Ca2ZnBi2 (Ibam)

Ca2ZnBi2 was built from Ba2ZnBi2 (Ibam) by replacing Ba by Ca.

Method
PBE: plane-wave DFT (GPAW), gave the structure
PET-OMat-S: machine-learned potential, relaxed for itself

Computing times, on virtual CPUs of a shared server
Method | k-points | One run
PBE (GPAW) | 6×6×6 | 12 min on 8 CPUs
PET-OMat-S | n/a | under 1 s on 1 CPU
One run is the wall time to compute the 10-atom cell from scratch, at fixed geometry with those k-points, plus any analysis of its bands, orbitals and charges, which differs between methods.

The density of states is a broadened average over interpolated bands, and can be 20% or more from the value at the Fermi level itself.

Structure
The crystal is orthorhombic (Ibam). Its primitive cell in JSON:
{"lattice_angstrom": [[3.4181, 3.346, 6.6731], [-3.4181, 3.346, -6.6731], [-3.4181, -3.346, 6.6731]], "species": ["Zn", "Zn", "Ca", "Ca", "Ca", "Ca", "Bi", "Bi", "Bi", "Bi"], "fractional": [[0.25, 0.75, 0.5], [0.75, 0.25, 0.5], [0.1302, 0.2062, 0.3364], [0.8698, 0.7938, 0.6636], [0.3698, 0.7062, 0.0759], [0.6302, 0.2938, 0.9241], [0.3741, 0.2272, 0.6013], [0.6259, 0.7728, 0.3987], [0.1259, 0.7272, 0.8531], [0.8741, 0.2728, 0.1469]]}

Stability
At 0 K, local-orbital PBE+D3(BJ) in the program CP2K finds no imaginary vibration at the zone centre.

Properties
Property | PBE | PET-OMat-S
Formation energy (eV/atom) | −0.635 | −0.603
Volume per atom (Å³) | 30.53 | 30.70
Bulk modulus (GPa) | n/a | 34
Density of states at E_F (states/eV per atom) | 0.10 | n/a
Highest phonon at Γ (cm⁻¹) | n/a | 182

It has no band gap in PBE.